Relaxed structures from a DFT study of interstitial W in Si2ON2 (Cmc21)

They can include metastable forms and reference structures, such as a clean host or a free molecule. Learned potentials proposed many of the starting structures, and made any amorphous part.

A periodic cell (N32O16Si32W, charge -2, net moment 2 μB), relaxed in HSE06:
81
Lattice="8.8846 -5.5009 0 -8.8846 -5.5009 0 0 -5.5009 -9.712" pbc="T T T"
O 0.009 -15.224 -9.471
O -4.477 -12.596 -9.499
O 4.481 -12.584 -9.504
O 0.001 -9.935 -9.51
N -2.542 -14.429 -8.972
N 2.562 -14.435 -8.989
N -6.998 -11.68 -9.002
N -1.983 -11.683 -8.956
N 1.979 -11.691 -8.962
N 7.004 -11.672 -8.987
N -2.457 -8.913 -8.961
N 2.463 -8.922 -8.968
O 0.013 -7.501 -7.481
Si -1.587 -11.841 -7.295
Si 1.584 -11.848 -7.3
Si -5.946 -9.104 -7.298
Si 5.953 -9.093 -7.284
Si -2.784 -9.02 -7.278
Si 2.794 -9.031 -7.284
Si -1.249 -6.398 -7.317
Si 1.284 -6.408 -7.326
O -0.002 -12.249 -7.095
O 4.371 -9.36 -7.055
O -4.362 -9.348 -7.052
W 0.007 -4.294 -6.877
N 2.519 -13.078 -6.553
N -6.848 -10.351 -6.575
N -2.53 -13.062 -6.545
N -1.898 -10.318 -6.543
N 1.904 -10.327 -6.549
N 6.857 -10.326 -6.534
N -2.415 -7.521 -6.536
N 2.436 -7.531 -6.542
Si -1.571 -10.166 -4.862
Si 1.578 -10.17 -4.867
Si -6.014 -7.462 -4.868
Si -2.833 -7.375 -4.89
Si 2.83 -7.369 -4.892
Si 6.006 -7.449 -4.859
Si -1.272 -4.641 -4.778
Si 1.235 -4.631 -4.782
O 0.004 -9.887 -4.589
O -4.433 -7.143 -4.643
O 4.428 -7.123 -4.629
N -1.977 -11.669 -4.113
N 1.98 -11.675 -4.12
N -6.468 -8.935 -4.121
N -2.473 -8.908 -4.122
N 2.48 -8.91 -4.13
N 6.457 -8.925 -4.115
N -1.915 -6.169 -4.107
N 1.892 -6.17 -4.119
O -0.015 -4.486 -3.628
Si -2.872 -9.053 -2.458
Si 2.874 -9.052 -2.465
Si -7.3 -6.319 -2.451
Si 1.536 -6.31 -2.453
Si -2.842 -3.574 -2.463
Si 2.843 -3.582 -2.472
Si -1.542 -6.307 -2.445
Si 7.306 -6.315 -2.444
O -4.449 -9.374 -2.253
O 0.003 -12.101 -2.228
O 4.451 -9.365 -2.247
O -0.003 -6.719 -2.082
N -1.953 -10.301 -1.684
N 1.96 -10.304 -1.695
N -6.404 -7.575 -1.691
N -2.503 -7.555 -1.688
N 2.502 -7.554 -1.697
N 6.412 -7.569 -1.683
N 2.002 -4.842 -1.658
N -2.007 -4.839 -1.65
Si -2.903 -7.417 -0.024
Si 2.909 -7.417 -0.033
Si -7.289 -4.664 -0.013
Si -1.585 -4.681 -0.008
Si 1.585 -4.686 -0.014
Si 7.303 -4.66 -0.002
Si -2.816 -1.899 -0.002
Si 2.822 -1.91 -0.011

A periodic cell (N32O16Si32W, charge +1, net moment 1 μB), relaxed in HSE06:
81
Lattice="8.8846 -5.5009 0 -8.8846 -5.5009 0 0 -5.5009 -9.712" pbc="T T T"
Si 1.689 -10.193 -9.696
Si -1.559 -10.134 -9.709
Si 2.84 -7.442 -9.697
O -4.477 -12.568 -9.591
O 0.014 -15.323 -9.528
O 0.063 -9.997 -9.483
O 4.471 -12.614 -9.446
N 2.524 -14.461 -8.971
N -2.499 -14.383 -8.99
N -6.967 -11.702 -8.964
N 2.017 -11.704 -8.957
N -2 -11.625 -8.981
N 6.962 -11.636 -8.991
N -2.445 -8.883 -8.97
N 2.59 -8.963 -8.93
Si -1.565 -11.786 -7.319
Si 1.595 -11.848 -7.3
Si -5.991 -9.099 -7.297
Si 2.927 -9.103 -7.256
Si -2.852 -9.036 -7.298
Si 6.049 -9.041 -7.307
Si 1.577 -6.353 -7.286
Si -1.552 -6.293 -7.313
O 0.008 -12.128 -7.112
O -4.414 -9.392 -7.061
O 4.497 -9.399 -6.997
O 0.005 -6.664 -7.047
N -2.486 -13.024 -6.564
N -6.909 -10.348 -6.55
N -1.902 -10.269 -6.56
N 7.002 -10.272 -6.57
N -2.501 -7.517 -6.558
N 2.494 -13.098 -6.539
N 1.982 -10.346 -6.534
N 2.507 -7.593 -6.536
Si 1.594 -10.177 -4.873
Si -1.555 -10.117 -4.887
Si -5.985 -7.431 -4.885
Si -2.858 -7.366 -4.885
Si 2.892 -7.438 -4.872
Si 6.021 -7.383 -4.901
Si 1.605 -4.689 -4.887
Si -1.533 -4.627 -4.896
O 0.026 -9.848 -4.612
O 4.453 -7.089 -4.628
O -4.431 -7.049 -4.627
O 0.043 -4.321 -4.634
N -6.311 -8.963 -4.155
N 1.949 -11.702 -4.115
N -1.966 -11.623 -4.144
N 2.539 -8.954 -4.11
N -2.479 -8.874 -4.125
N 6.425 -8.883 -4.144
N 1.955 -6.203 -4.126
N -1.921 -6.128 -4.128
Si -2.873 -9 -2.457
Si 1.601 -6.415 -2.464
Si -7.311 -6.296 -2.465
Si -1.51 -6.296 -2.47
Si 7.228 -6.259 -2.48
Si 2.85 -3.6 -2.476
Si -2.823 -3.528 -2.477
Si 2.939 -9.112 -2.445
O -0.046 -12.2 -2.247
O -4.45 -9.298 -2.174
O 0.032 -6.722 -2.214
O -4.37 -3.967 -2.207
N -1.943 -10.257 -1.709
N 1.975 -10.341 -1.687
N 2.564 -7.606 -1.685
N -2.49 -7.485 -1.707
N 6.32 -7.496 -1.714
N 1.953 -4.891 -1.699
N -1.733 -4.69 -1.732
N -6.589 -7.65 -1.638
W 0.292 -3.286 -1.643
Si 2.912 -7.453 -0.002
Si -2.891 -7.376 -0.036
Si -7.303 -4.68 -0.007
Si 7.317 -4.62 -0.029
Si -2.847 -1.881 -0.015

A periodic cell (N32O16Si32W, charge +3, net moment 1 μB), relaxed in HSE06:
81
Lattice="8.8846 -5.5009 0 -8.8846 -5.5009 0 0 -5.5009 -9.712" pbc="T T T"
O -0.016 -15.251 -9.564
O -0.016 -9.781 -9.456
O -4.42 -12.643 -9.413
O 4.386 -12.642 -9.412
W -0.018 -13.269 -8.975
N -1.769 -11.76 -8.993
N 1.736 -11.76 -8.991
N -6.922 -11.677 -8.95
N 6.888 -11.678 -8.951
N -2.533 -8.959 -8.965
N 2.498 -8.959 -8.966
N -2.218 -14.316 -8.902
N 2.184 -14.317 -8.903
Si -2.931 -9.064 -7.294
Si 2.897 -9.063 -7.295
Si -1.591 -6.344 -7.268
Si 1.557 -6.344 -7.267
O -0.017 -12.211 -7.163
Si -1.663 -11.8 -7.226
Si 1.63 -11.799 -7.225
O -4.517 -9.41 -7.179
O 4.484 -9.409 -7.179
Si -6.093 -9.074 -7.247
Si 6.059 -9.074 -7.246
O -0.017 -6.688 -7.104
N -2.522 -13.06 -6.499
N 2.489 -13.06 -6.498
N -7.007 -10.318 -6.52
N -2.001 -10.307 -6.526
N 1.969 -10.306 -6.526
N 6.973 -10.318 -6.518
N -2.548 -7.567 -6.534
N 2.514 -7.567 -6.533
Si -2.888 -7.413 -4.851
Si -1.594 -10.16 -4.843
Si 1.56 -10.161 -4.843
Si -6.012 -7.415 -4.814
Si 2.854 -7.412 -4.849
Si 5.978 -7.415 -4.815
Si -1.572 -4.666 -4.832
Si 1.538 -4.666 -4.833
O -0.017 -9.84 -4.666
O -4.45 -7.072 -4.583
O 4.416 -7.071 -4.583
O -0.017 -4.309 -4.561
N -1.943 -11.682 -4.102
N 1.909 -11.682 -4.101
N -6.385 -8.939 -4.101
N -2.53 -8.931 -4.104
N 2.495 -8.931 -4.106
N 6.351 -8.939 -4.1
N -1.919 -6.195 -4.104
N 1.885 -6.194 -4.103
Si 2.885 -9.089 -2.451
Si -2.919 -9.09 -2.45
Si -7.33 -6.35 -2.433
Si 7.295 -6.35 -2.433
Si -1.577 -6.342 -2.437
Si 1.544 -6.343 -2.436
Si -2.889 -3.592 -2.431
Si 2.855 -3.591 -2.431
O -0.017 -12.115 -2.131
O -4.469 -9.419 -2.145
O 4.435 -9.419 -2.145
O -0.017 -6.724 -2.064
N -1.997 -10.334 -1.682
N 1.963 -10.334 -1.684
N -6.397 -7.581 -1.665
N -2.524 -7.58 -1.689
N 2.492 -7.58 -1.689
N 6.362 -7.581 -1.666
N -1.949 -4.834 -1.677
N 1.915 -4.834 -1.678
Si -2.879 -7.415 -0.042
Si 2.844 -7.414 -0.041
Si -7.268 -4.732 -0.044
Si 7.235 -4.731 -0.043
Si -1.56 -4.628 -0.032
Si 1.527 -4.629 -0.032
Si -2.912 -1.944 -0.005
Si 2.878 -1.944 -0.005

A periodic cell (N32O16Si32W, charge +4, net moment 2 μB), relaxed in DD-RSH-CAM:
81
Lattice="8.8846 -5.5009 0 -8.8846 -5.5009 0 0 -5.5009 -9.712" pbc="T T T"
O 0.003 -15.179 -9.605
O 0.003 -9.849 -9.495
O -4.42 -12.669 -9.447
O 4.425 -12.668 -9.447
W 0.003 -13.228 -9.069
N -1.748 -11.783 -9.008
N 1.753 -11.784 -9.009
N -6.905 -11.663 -8.951
N 6.91 -11.663 -8.951
N -2.479 -8.949 -8.964
N 2.484 -8.948 -8.964
N -2.183 -14.301 -8.905
N 2.188 -14.3 -8.905
O 0.002 -12.287 -7.284
Si -2.89 -9.046 -7.303
Si 2.895 -9.046 -7.302
Si -1.57 -6.323 -7.267
Si 1.574 -6.322 -7.267
Si -1.67 -11.799 -7.228
Si 1.675 -11.799 -7.228
O -4.479 -9.344 -7.216
O 4.484 -9.344 -7.217
Si -6.051 -9.067 -7.24
Si 6.056 -9.067 -7.24
O 0.002 -6.589 -7.109
N -2.49 -13.061 -6.497
N 2.495 -13.061 -6.497
N -6.936 -10.317 -6.513
N -1.983 -10.314 -6.536
N 1.988 -10.314 -6.536
N 6.94 -10.317 -6.514
N -2.483 -7.571 -6.532
N 2.488 -7.571 -6.533
Si -2.85 -7.419 -4.857
Si 2.855 -7.42 -4.857
Si -1.574 -10.175 -4.846
Si 1.58 -10.174 -4.845
Si -5.98 -7.423 -4.813
Si 5.985 -7.423 -4.813
Si -1.557 -4.667 -4.838
Si 1.561 -4.667 -4.837
O 0.003 -9.928 -4.706
O -4.416 -7.136 -4.628
O 4.421 -7.136 -4.628
O 0.002 -4.356 -4.623
N -1.969 -11.675 -4.097
N 1.974 -11.675 -4.097
N -6.393 -8.929 -4.095
N -2.465 -8.924 -4.104
N 2.471 -8.923 -4.104
N 6.398 -8.93 -4.095
N -1.915 -6.187 -4.095
N 1.92 -6.187 -4.095
Si -2.889 -9.085 -2.464
Si 2.893 -9.085 -2.464
Si -7.31 -6.342 -2.442
Si -1.562 -6.329 -2.437
Si 1.567 -6.329 -2.438
Si 7.314 -6.342 -2.441
Si -2.873 -3.577 -2.438
Si 2.878 -3.577 -2.438
O 0.002 -12.057 -2.182
O -4.443 -9.347 -2.187
O 4.447 -9.347 -2.187
O 0.002 -6.668 -2.031
N -2.003 -10.337 -1.677
N 2.008 -10.338 -1.677
N -6.411 -7.584 -1.662
N -2.455 -7.598 -1.673
N 2.46 -7.597 -1.673
N 6.416 -7.585 -1.662
N -1.971 -4.839 -1.672
N 1.975 -4.84 -1.672
Si -2.892 -7.423 -0.056
Si 2.897 -7.423 -0.056
Si -7.241 -4.727 -0.05
Si 7.246 -4.727 -0.05
Si -1.542 -4.621 -0.049
Si 1.547 -4.621 -0.049
Si -2.868 -1.942 -0.014
Si 2.873 -1.943 -0.014

A periodic cell (N32O16Si32W, charge +3, net moment 3 μB), relaxed in DD-RSH-CAM:
81
Lattice="8.8846 -5.5009 0 -8.8846 -5.5009 0 0 -5.5009 -9.712" pbc="T T T"
O -0.017 -15.327 -9.668
O -0.017 -9.877 -9.489
O -4.426 -12.734 -9.449
O 4.392 -12.733 -9.45
N -1.815 -11.774 -8.968
N 1.782 -11.774 -8.969
N -2.165 -14.328 -8.884
N 2.132 -14.328 -8.884
W -0.017 -13.289 -8.925
N -6.895 -11.677 -8.94
N 6.862 -11.677 -8.94
N -2.495 -8.957 -8.947
N 2.461 -8.957 -8.947
Si -2.941 -9.042 -7.293
Si 2.906 -9.042 -7.292
Si -1.594 -6.334 -7.267
Si 1.56 -6.333 -7.267
O -0.017 -12.056 -7.204
Si -1.675 -11.76 -7.211
Si 1.641 -11.76 -7.212
O -4.531 -9.321 -7.215
O 4.497 -9.321 -7.215
Si -6.109 -9.064 -7.24
Si 6.075 -9.063 -7.241
O -0.017 -6.619 -7.13
N -2.455 -13.066 -6.485
N 2.421 -13.065 -6.485
N -6.971 -10.326 -6.504
N -2.065 -10.299 -6.501
N 2.031 -10.3 -6.501
N 6.936 -10.326 -6.504
N -2.521 -7.568 -6.521
N 2.486 -7.567 -6.521
Si -1.601 -10.163 -4.835
Si 1.568 -10.162 -4.835
Si -6.034 -7.428 -4.813
Si -2.895 -7.421 -4.847
Si 2.861 -7.421 -4.848
Si 6 -7.428 -4.812
Si -1.579 -4.682 -4.828
Si 1.545 -4.682 -4.827
O -0.017 -9.907 -4.726
O -4.465 -7.151 -4.636
O 4.432 -7.151 -4.636
O -0.017 -4.402 -4.596
N -1.973 -11.672 -4.087
N 1.94 -11.672 -4.087
N -6.434 -8.93 -4.082
N -2.492 -8.918 -4.087
N 2.458 -8.917 -4.086
N 6.4 -8.93 -4.082
N -1.984 -6.182 -4.087
N 1.95 -6.183 -4.087
Si -2.911 -9.079 -2.444
Si 2.877 -9.079 -2.443
Si -7.325 -6.336 -2.428
Si -1.587 -6.331 -2.436
Si 1.553 -6.33 -2.437
Si 7.291 -6.337 -2.428
Si -2.88 -3.581 -2.425
Si 2.846 -3.582 -2.425
O -0.017 -12.033 -2.166
O -4.471 -9.332 -2.189
O 4.436 -9.332 -2.189
O -0.017 -6.619 -2.157
N 2.022 -10.35 -1.667
N -2.056 -10.35 -1.667
N -6.441 -7.591 -1.652
N -2.474 -7.595 -1.661
N 2.439 -7.594 -1.661
N 6.407 -7.591 -1.652
N -1.999 -4.848 -1.654
N 1.964 -4.848 -1.654
Si 7.258 -4.752 -0.05
Si -2.879 -7.438 -0.031
Si 2.846 -7.438 -0.031
Si -7.292 -4.751 -0.05
Si -1.568 -4.652 -0.024
Si 1.534 -4.652 -0.024
Si -2.897 -1.959 -0.004
Si 2.863 -1.96 -0.005

A periodic cell (N32O16Si32W, charge +2, net moment 2 μB), relaxed in DD-RSH-CAM:
81
Lattice="8.8846 -5.5009 0 -8.8846 -5.5009 0 0 -5.5009 -9.712" pbc="T T T"
O -0.017 -15.357 -9.641
O -4.418 -12.724 -9.467
O 4.385 -12.724 -9.467
O -0.017 -9.866 -9.501
N -1.844 -11.744 -8.966
N 1.811 -11.744 -8.967
N -2.232 -14.351 -8.89
N 2.196 -14.349 -8.889
W -0.014 -13.256 -8.888
N -6.89 -11.678 -8.941
N 6.857 -11.678 -8.941
N -2.498 -8.951 -8.948
N 2.465 -8.95 -8.947
Si -2.933 -9.056 -7.289
Si 2.899 -9.056 -7.288
Si -1.597 -6.333 -7.271
Si 1.562 -6.332 -7.272
Si -1.653 -11.786 -7.227
Si 1.619 -11.786 -7.228
O -4.521 -9.323 -7.185
O 4.486 -9.322 -7.183
Si -6.101 -9.062 -7.248
Si 6.066 -9.062 -7.249
O -0.017 -11.986 -7.134
O -0.017 -6.613 -7.13
N -2.468 -13.069 -6.482
N 2.434 -13.068 -6.482
N -6.959 -10.33 -6.504
N -2.072 -10.317 -6.502
N 2.037 -10.317 -6.502
N 6.924 -10.331 -6.505
N -2.51 -7.576 -6.52
N 2.475 -7.574 -6.521
Si -1.602 -10.174 -4.846
Si 1.568 -10.173 -4.846
Si -6.03 -7.429 -4.818
Si -2.889 -7.426 -4.849
Si 2.855 -7.426 -4.85
Si 5.997 -7.429 -4.818
Si -1.582 -4.683 -4.835
Si 1.548 -4.682 -4.834
O -0.017 -9.918 -4.723
O -4.46 -7.16 -4.628
O 4.426 -7.16 -4.63
O -0.017 -4.406 -4.607
N -1.983 -11.674 -4.082
N 1.949 -11.674 -4.082
N -6.438 -8.929 -4.082
N -2.483 -8.922 -4.09
N 2.449 -8.921 -4.088
N 6.404 -8.93 -4.082
N -1.987 -6.18 -4.089
N 1.954 -6.18 -4.09
Si -2.906 -9.076 -2.444
Si 2.872 -9.076 -2.443
Si -7.323 -6.332 -2.425
Si -1.589 -6.33 -2.436
Si 1.555 -6.328 -2.437
Si 7.289 -6.332 -2.424
Si -2.88 -3.58 -2.426
Si 2.846 -3.58 -2.426
O -0.017 -12.042 -2.177
O -4.469 -9.339 -2.203
O 4.435 -9.339 -2.203
O -0.017 -6.611 -2.19
N -2.049 -10.345 -1.665
N 2.014 -10.345 -1.665
N -6.437 -7.588 -1.652
N -2.485 -7.588 -1.673
N 2.451 -7.587 -1.674
N 6.403 -7.589 -1.652
N -1.996 -4.842 -1.658
N 1.961 -4.842 -1.658
Si -2.858 -7.441 -0.026
Si 2.825 -7.44 -0.027
Si -7.295 -4.736 -0.038
Si -1.573 -4.655 -0.02
Si 1.539 -4.654 -0.019
Si 7.261 -4.737 -0.039
Si -2.908 -1.954 -0.002
Si 2.875 -1.954 -0.002

A periodic cell (N32O16Si32W, net moment 2 μB), relaxed in DD-RSH-CAM:
81
Lattice="8.8846 -5.5009 0 -8.8846 -5.5009 0 0 -5.5009 -9.712" pbc="T T T"
O 0.019 -15.424 -9.502
O -4.445 -12.697 -9.52
O 4.445 -12.67 -9.524
O 0.005 -9.961 -9.51
N 2.492 -14.457 -9.007
N -2.441 -14.412 -8.986
N -6.912 -11.726 -9.006
N -2.014 -11.667 -8.962
N 1.986 -11.719 -8.955
N 6.907 -11.67 -8.987
N 2.477 -8.967 -8.957
N -2.452 -8.915 -8.961
Si -1.626 -11.795 -7.316
Si 1.571 -11.835 -7.315
Si -6.02 -9.146 -7.347
Si 2.898 -9.1 -7.301
Si 6.047 -9.095 -7.325
Si -2.869 -9.039 -7.306
Si 1.569 -6.383 -7.345
Si -1.548 -6.328 -7.33
O 0.004 -6.707 -7.157
O -0.03 -12.148 -7.123
O 4.48 -9.384 -7.093
O -4.451 -9.309 -7.089
N -7.002 -10.353 -6.648
N 7.078 -10.274 -6.599
N 2.485 -7.601 -6.556
N -2.477 -7.541 -6.557
W 0.125 -14.555 -6.484
N 2.24 -13.228 -6.501
N -2.388 -13.119 -6.52
N 2.004 -10.375 -6.538
N -1.994 -10.315 -6.541
Si -1.588 -10.17 -4.872
Si 1.583 -10.207 -4.87
Si 6.012 -7.451 -4.854
Si -2.862 -7.383 -4.888
Si 2.837 -7.41 -4.879
Si -6.053 -7.504 -4.848
O -4.473 -7.183 -4.777
O 0.001 -9.947 -4.705
O 4.431 -7.165 -4.706
Si -1.29 -4.571 -4.715
Si 1.275 -4.59 -4.648
N -1.996 -11.665 -4.114
N 1.972 -11.71 -4.112
N -6.401 -8.971 -4.062
N -2.461 -8.898 -4.125
N 2.459 -8.935 -4.127
N 6.426 -8.92 -4.094
N 1.898 -6.186 -4.132
N -1.938 -6.15 -4.142
O -0.027 -4.564 -3.59
Si -2.85 -9.053 -2.457
Si 2.865 -9.085 -2.465
Si -1.536 -6.3 -2.468
Si 1.532 -6.344 -2.453
Si 7.309 -6.324 -2.454
Si -7.308 -6.36 -2.447
Si -2.868 -3.579 -2.444
Si 2.892 -3.617 -2.42
O -0.003 -12.103 -2.251
O -4.413 -9.352 -2.215
O 4.438 -9.342 -2.249
O -0.008 -6.71 -2.118
N 1.982 -10.355 -1.703
N -1.947 -10.314 -1.7
N -6.422 -7.617 -1.679
N -2.476 -7.554 -1.708
N 2.468 -7.596 -1.703
N 6.416 -7.574 -1.685
N 2.026 -4.885 -1.651
N -2.013 -4.841 -1.658
Si 2.879 -7.454 -0.053
Si -2.871 -7.427 -0.052
Si -7.291 -4.72 -0.043
Si -1.58 -4.681 -0.024
Si 1.584 -4.718 -0.018
Si 7.32 -4.68 -0.038
Si 2.871 -1.975 -0.03
Si -2.863 -1.928 -0.031

A periodic cell (N32O16Si32W, charge -2), relaxed in DD-RSH-CAM:
81
Lattice="8.8846 -5.5009 0 -8.8846 -5.5009 0 0 -5.5009 -9.712" pbc="T T T"
O 0.004 -15.283 -9.566
O -4.482 -12.66 -9.526
O 4.486 -12.656 -9.527
O 0.002 -9.997 -9.522
N -2.503 -14.427 -8.994
N 2.513 -14.43 -8.999
N -6.991 -11.676 -9.01
N 6.995 -11.671 -9.004
N -2.427 -8.913 -8.953
N 2.432 -8.918 -8.954
N -2.022 -11.682 -8.947
N 2.022 -11.687 -8.948
O 0.003 -7.302 -7.4
Si -1.593 -11.831 -7.301
Si 1.593 -11.835 -7.302
Si -5.972 -9.131 -7.33
Si 5.976 -9.126 -7.327
Si -2.81 -9.021 -7.285
Si 2.815 -9.027 -7.286
Si -1.337 -6.338 -7.318
Si 1.348 -6.346 -7.324
O -0.001 -12.109 -7.134
O -4.394 -9.3 -7.106
O 4.398 -9.303 -7.106
N -6.854 -10.384 -6.628
N 6.857 -10.377 -6.614
W 0.004 -4.089 -6.617
N 2.391 -13.154 -6.533
N -2.397 -13.146 -6.532
N -1.975 -10.339 -6.532
N 1.979 -10.344 -6.533
N -2.42 -7.538 -6.541
N 2.425 -7.544 -6.542
Si -1.583 -10.178 -4.867
Si 1.587 -10.181 -4.868
Si -6.029 -7.489 -4.864
Si 6.027 -7.483 -4.862
Si -2.833 -7.371 -4.897
Si 2.834 -7.371 -4.897
O 0.002 -9.948 -4.665
O -4.444 -7.186 -4.721
O 4.443 -7.178 -4.718
Si -1.24 -4.599 -4.701
Si 1.231 -4.601 -4.694
N -1.998 -11.677 -4.115
N 2 -11.681 -4.116
N -6.444 -8.939 -4.074
N -2.454 -8.902 -4.12
N 2.459 -8.905 -4.122
N 6.442 -8.934 -4.074
N -1.931 -6.158 -4.101
N 1.926 -6.162 -4.102
O -0.005 -4.544 -3.528
Si -2.863 -9.044 -2.461
Si 2.867 -9.046 -2.462
Si -7.3 -6.322 -2.455
Si 7.303 -6.318 -2.454
Si -1.532 -6.301 -2.446
Si 1.534 -6.306 -2.446
Si -2.858 -3.575 -2.437
Si 2.861 -3.579 -2.438
O 0.001 -12.056 -2.264
O -4.436 -9.318 -2.241
O 4.439 -9.316 -2.24
O 0 -6.705 -2.086
N -1.979 -10.314 -1.701
N 1.984 -10.318 -1.704
N -6.435 -7.582 -1.675
N -2.481 -7.556 -1.689
N 2.483 -7.559 -1.69
N 6.438 -7.577 -1.673
N 2.032 -4.853 -1.637
N -2.03 -4.848 -1.635
Si -2.905 -7.427 -0.036
Si 2.91 -7.429 -0.037
Si -7.306 -4.671 -0.037
Si -1.585 -4.695 -0.004
Si 1.588 -4.698 -0.005
Si 7.313 -4.668 -0.035
Si -2.808 -1.911 -0.005
Si 2.813 -1.917 -0.008

A periodic cell (N32O16Si32W, charge -3, net moment 1 μB), relaxed in DD-RSH-CAM:
81
Lattice="8.8846 -5.5009 0 -8.8846 -5.5009 0 0 -5.5009 -9.712" pbc="T T T"
O -0.008 -15.261 -9.537
O -4.491 -12.637 -9.543
O 4.477 -12.638 -9.544
O -0.007 -9.99 -9.538
N -2.526 -14.403 -8.982
N 2.51 -14.403 -8.982
N -6.984 -11.649 -9.002
N 6.968 -11.649 -9.002
N -2.426 -8.892 -8.96
N 2.412 -8.892 -8.96
N -2.024 -11.662 -8.949
N 2.01 -11.662 -8.948
O -0.008 -7.407 -7.559
Si -1.601 -11.824 -7.296
Si 1.587 -11.824 -7.296
Si -5.961 -9.102 -7.301
Si 5.946 -9.101 -7.3
Si -2.784 -8.993 -7.284
Si 2.769 -8.992 -7.284
Si -1.279 -6.338 -7.317
Si 1.263 -6.339 -7.316
O -0.007 -12.147 -7.133
O -4.364 -9.246 -7.119
O 4.35 -9.243 -7.116
W -0.007 -4.275 -6.736
N -6.749 -10.377 -6.573
N 6.734 -10.378 -6.573
N -2.49 -13.075 -6.543
N 2.476 -13.075 -6.543
N -1.951 -10.316 -6.536
N 1.937 -10.316 -6.537
N -2.379 -7.531 -6.521
N 2.362 -7.531 -6.521
Si -1.59 -10.159 -4.867
Si 1.577 -10.16 -4.867
Si -6.016 -7.455 -4.869
Si 6.001 -7.455 -4.87
Si -2.828 -7.354 -4.896
Si 2.813 -7.353 -4.896
Si -1.262 -4.611 -4.779
Si 1.246 -4.611 -4.778
O -4.433 -7.168 -4.689
O 4.418 -7.165 -4.69
O -0.007 -9.938 -4.64
N -2.02 -11.651 -4.111
N 2.005 -11.651 -4.11
N -6.466 -8.904 -4.094
N -2.455 -8.886 -4.114
N 2.441 -8.886 -4.114
N 6.449 -8.904 -4.095
N -1.946 -6.144 -4.093
N 1.93 -6.144 -4.092
O -0.008 -4.513 -3.605
Si -2.875 -9.02 -2.458
Si 2.86 -9.02 -2.458
Si -7.305 -6.288 -2.451
Si -1.542 -6.273 -2.45
Si 7.29 -6.288 -2.452
Si -2.852 -3.549 -2.46
Si 2.837 -3.55 -2.46
Si 1.527 -6.273 -2.449
O -0.008 -12.016 -2.275
O -4.454 -9.285 -2.259
O 4.438 -9.285 -2.258
O -0.008 -6.667 -2.086
N -1.993 -10.288 -1.688
N 1.977 -10.287 -1.688
N -6.449 -7.556 -1.679
N 6.434 -7.555 -1.68
N -2.483 -7.535 -1.684
N 2.468 -7.535 -1.684
N -2.037 -4.822 -1.641
N 2.022 -4.822 -1.641
Si -2.913 -7.409 -0.03
Si 2.898 -7.409 -0.03
Si -1.594 -4.674 -0.008
Si 1.58 -4.674 -0.009
Si -7.309 -4.649 -0.009
Si 7.294 -4.649 -0.009
Si -2.814 -1.89 -0.007
Si 2.8 -1.89 -0.006

A periodic cell (N32O16Si32W, charge -4), relaxed in DD-RSH-CAM:
81
Lattice="8.8846 -5.5009 0 -8.8846 -5.5009 0 0 -5.5009 -9.712" pbc="T T T"
Si -7.3 -10.157 -9.688
Si 7.286 -10.157 -9.687
O -4.489 -12.639 -9.559
O 4.475 -12.64 -9.56
O -0.007 -15.277 -9.511
O -0.007 -10.003 -9.545
N -2.533 -14.397 -8.976
N 2.517 -14.396 -8.977
N -6.959 -11.652 -8.984
N -2.031 -11.654 -8.952
N 2.016 -11.655 -8.952
N 6.945 -11.652 -8.984
N -2.411 -8.886 -8.971
N 2.397 -8.886 -8.971
O -0.006 -7.468 -7.611
Si -1.602 -11.812 -7.299
Si 1.587 -11.812 -7.299
Si -5.942 -9.072 -7.286
Si 5.927 -9.071 -7.285
Si -2.756 -8.971 -7.291
Si 2.741 -8.972 -7.291
Si -1.247 -6.351 -7.279
Si 1.234 -6.349 -7.279
O -4.333 -9.165 -7.161
O 4.318 -9.167 -7.159
O -0.008 -12.12 -7.148
W -0.007 -4.422 -6.8
N -2.5 -13.038 -6.542
N 2.484 -13.039 -6.542
N -6.612 -10.346 -6.514
N -1.945 -10.304 -6.536
N 1.93 -10.305 -6.537
N 6.597 -10.344 -6.512
N -2.357 -7.534 -6.5
N 2.344 -7.534 -6.5
Si -1.592 -10.152 -4.865
Si 1.578 -10.152 -4.865
Si -6.036 -7.463 -4.866
Si 6.02 -7.461 -4.866
Si -2.843 -7.362 -4.891
Si 2.829 -7.361 -4.891
Si -1.272 -4.681 -4.856
Si 1.255 -4.682 -4.855
O -4.449 -7.189 -4.682
O 4.434 -7.186 -4.681
O -0.007 -9.925 -4.635
N -2.013 -11.643 -4.106
N 1.999 -11.644 -4.106
N -6.509 -8.902 -4.098
N -2.467 -8.895 -4.104
N 2.454 -8.895 -4.104
N 6.493 -8.901 -4.098
N -1.984 -6.156 -4.078
N 1.967 -6.158 -4.078
O -0.008 -4.589 -3.654
Si -1.537 -6.27 -2.458
Si 1.522 -6.271 -2.458
Si -2.833 -3.546 -2.477
Si 2.817 -3.546 -2.477
Si -2.882 -9.021 -2.446
Si 2.867 -9.021 -2.446
Si -7.305 -6.279 -2.444
Si 7.289 -6.279 -2.444
O -0.008 -12.005 -2.265
O -4.467 -9.282 -2.264
O 4.452 -9.282 -2.263
O -0.008 -6.685 -2.084
N -1.997 -10.285 -1.671
N 1.982 -10.286 -1.672
N -6.452 -7.553 -1.682
N 6.437 -7.553 -1.682
N -2.482 -7.533 -1.682
N 2.467 -7.533 -1.682
N -2.026 -4.817 -1.647
N 2.011 -4.818 -1.647
Si -2.911 -7.411 -0.029
Si 2.896 -7.411 -0.029
Si -1.593 -4.672 -0.014
Si 1.579 -4.672 -0.014
Si -2.813 -1.884 -0.008
Si 2.799 -1.884 -0.008
